Relaxed structures: ZrTaC2

One point defect at a time was put into ZrTaC2: Zr vacancy (site 2 of 3); Zr vacancy (site 3 of 3). The perfect cell has 36 atoms. Its lattice was held, and the atoms relaxed.

ZrTaC2 (P3m1), relaxed in r2SCAN+SOC:
{"group": "P3m1", "cell": {"a": 3.233, "c": 15.895}, "sites": [["C", "1a", 0, 0, 0.2427], ["C", "1a", 0, 0, 0.7512], ["C", "1b", "1/3", "2/3", 0.0855], ["C", "1b", "1/3", "2/3", 0.5933], ["C", "1c", "2/3", "1/3", 0.4182], ["C", "1c", "2/3", "1/3", 0.9092], ["Ta", "1b", "1/3", "2/3", 0.8307], ["Ta", "1c", "2/3", "1/3", 0.1643], ["Ta", "1c", "2/3", "1/3", 0.6718], ["Zr", "1a", 0, 0, 0.504], ["Zr", "1a", 0, 0, 0.9974], ["Zr", "1b", "1/3", "2/3", 0.3317]]}

A neutral Zr vacancy (site 2 of 3) in ZrTaC2 (P3m1), 36-atom cell, relaxed in r2SCAN:
{"group": "P31m", "cell": {"a": 5.602, "c": 15.898}, "sites": [["C", "1a", 0, 0, 0.2433], ["C", "1a", 0, 0, 0.7517], ["C", "2b", "1/3", "2/3", 0.2416], ["C", "2b", "1/3", "2/3", 0.752], ["C", "3c", 0, 0.3324, 0.9092], ["C", "3c", 0, 0.3521, 0.4147], ["C", "3c", 0, 0.6564, 0.598], ["C", "3c", 0, 0.6673, 0.0859], ["Ta", "3c", 0, 0.3248, 0.6671], ["Ta", "3c", 0, 0.3355, 0.1651], ["Ta", "3c", 0, 0.6672, 0.8316], ["Zr", "1a", 0, 0, 0.9984], ["Zr", "2b", "1/3", "2/3", 0.5008], ["Zr", "2b", "1/3", "2/3", 0.9974], ["Zr", "3c", 0, 0.6718, 0.3347]]}

A neutral Zr vacancy (site 2 of 3) in ZrTaC2 (P3m1), 36-atom cell, relaxed in PBEsol:
{"group": "P31m", "cell": {"a": 5.563, "c": 15.789}, "sites": [["C", "1a", 0, 0, 0.244], ["C", "1a", 0, 0, 0.7515], ["C", "2b", "1/3", "2/3", 0.2425], ["C", "2b", "1/3", "2/3", 0.7514], ["C", "3c", 0, 0.3325, 0.9095], ["C", "3c", 0, 0.3495, 0.4152], ["C", "3c", 0, 0.6583, 0.5965], ["C", "3c", 0, 0.6674, 0.0858], ["Ta", "3c", 0, 0.3252, 0.6675], ["Ta", "3c", 0, 0.3353, 0.1653], ["Ta", "3c", 0, 0.6673, 0.8312], ["Zr", "1a", 0, 0, 0.9984], ["Zr", "2b", "1/3", "2/3", 0.5017], ["Zr", "2b", "1/3", "2/3", 0.9975], ["Zr", "3c", 0, 0.6711, 0.3344]]}

A neutral Zr vacancy (site 2 of 3) in ZrTaC2 (P3m1), 36-atom cell, relaxed in r2SCAN+SOC:
{"group": "P31m", "cell": {"a": 5.6, "c": 15.895}, "sites": [["C", "1a", 0, 0, 0.2483], ["C", "1a", 0, 0, 0.7567], ["C", "2b", "1/3", "2/3", 0.248], ["C", "2b", "1/3", "2/3", 0.7584], ["C", "3c", 0, 0.3327, 0.9141], ["C", "3c", 0, 0.3437, 0.4019], ["C", "3c", 0, 0.648, 0.5852], ["C", "3c", 0, 0.6675, 0.0908], ["Ta", "3c", 0, 0.3328, 0.1685], ["Ta", "3c", 0, 0.6644, 0.8349], ["Ta", "3c", 0, 0.6752, 0.3329], ["Zr", "1a", 0, 0, 0.0016], ["Zr", "2b", "1/3", "2/3", 0.0026], ["Zr", "2b", "1/3", "2/3", 0.4992], ["Zr", "3c", 0, 0.3283, 0.6653]]}

A neutral Zr vacancy (site 3 of 3) in ZrTaC2 (P3m1), 36-atom cell, relaxed in r2SCAN:
{"group": "P31m", "cell": {"a": 5.602, "c": 15.898}, "sites": [["C", "1a", 0, 0, 0.0845], ["C", "1a", 0, 0, 0.5929], ["C", "2b", "1/3", "2/3", 0.0838], ["C", "2b", "1/3", "2/3", 0.5943], ["C", "3c", 0, 0.3326, 0.751], ["C", "3c", 0, 0.3441, 0.2374], ["C", "3c", 0, 0.6478, 0.4212], ["C", "3c", 0, 0.6674, 0.9094], ["Ta", "1a", 0, 0, 0.8306], ["Ta", "2b", "1/3", "2/3", 0.8305], ["Ta", "3c", 0, 0.6647, 0.6713], ["Ta", "3c", 0, 0.6732, 0.1683], ["Zr", "2b", "1/3", "2/3", 0.3347], ["Zr", "3c", 0, 0.3283, 0.5012], ["Zr", "3c", 0, 0.3345, 0.9981]]}

A neutral Zr vacancy (site 3 of 3) in ZrTaC2 (P3m1), 36-atom cell, relaxed in PBEsol:
{"group": "P31m", "cell": {"a": 5.563, "c": 15.789}, "sites": [["C", "1a", 0, 0, 0.0848], ["C", "1a", 0, 0, 0.5922], ["C", "2b", "1/3", "2/3", 0.0844], ["C", "2b", "1/3", "2/3", 0.5934], ["C", "3c", 0, 0.3326, 0.7509], ["C", "3c", 0, 0.3421, 0.239], ["C", "3c", 0, 0.6507, 0.4208], ["C", "3c", 0, 0.6674, 0.9097], ["Ta", "1a", 0, 0, 0.8308], ["Ta", "2b", "1/3", "2/3", 0.8307], ["Ta", "3c", 0, 0.6649, 0.6709], ["Ta", "3c", 0, 0.673, 0.1679], ["Zr", "2b", "1/3", "2/3", 0.3337], ["Zr", "3c", 0, 0.3288, 0.5013], ["Zr", "3c", 0, 0.3344, 0.9983]]}

A neutral Zr vacancy (site 3 of 3) in ZrTaC2 (P3m1), 36-atom cell, relaxed in r2SCAN+SOC:
{"group": "P31m", "cell": {"a": 5.6, "c": 15.895}, "sites": [["C", "1a", 0, 0, 0.4071], ["C", "1a", 0, 0, 0.9155], ["C", "2b", "1/3", "2/3", 0.4056], ["C", "2b", "1/3", "2/3", 0.9162], ["C", "3c", 0, 0.3326, 0.0907], ["C", "3c", 0, 0.3522, 0.5788], ["C", "3c", 0, 0.6558, 0.7626], ["C", "3c", 0, 0.6674, 0.249], ["Ta", "1a", 0, 0, 0.1694], ["Ta", "2b", "1/3", "2/3", 0.1695], ["Ta", "3c", 0, 0.3268, 0.8317], ["Ta", "3c", 0, 0.3353, 0.3287], ["Zr", "2b", "1/3", "2/3", 0.6653], ["Zr", "3c", 0, 0.6655, 0.0019], ["Zr", "3c", 0, 0.6717, 0.4987]]}
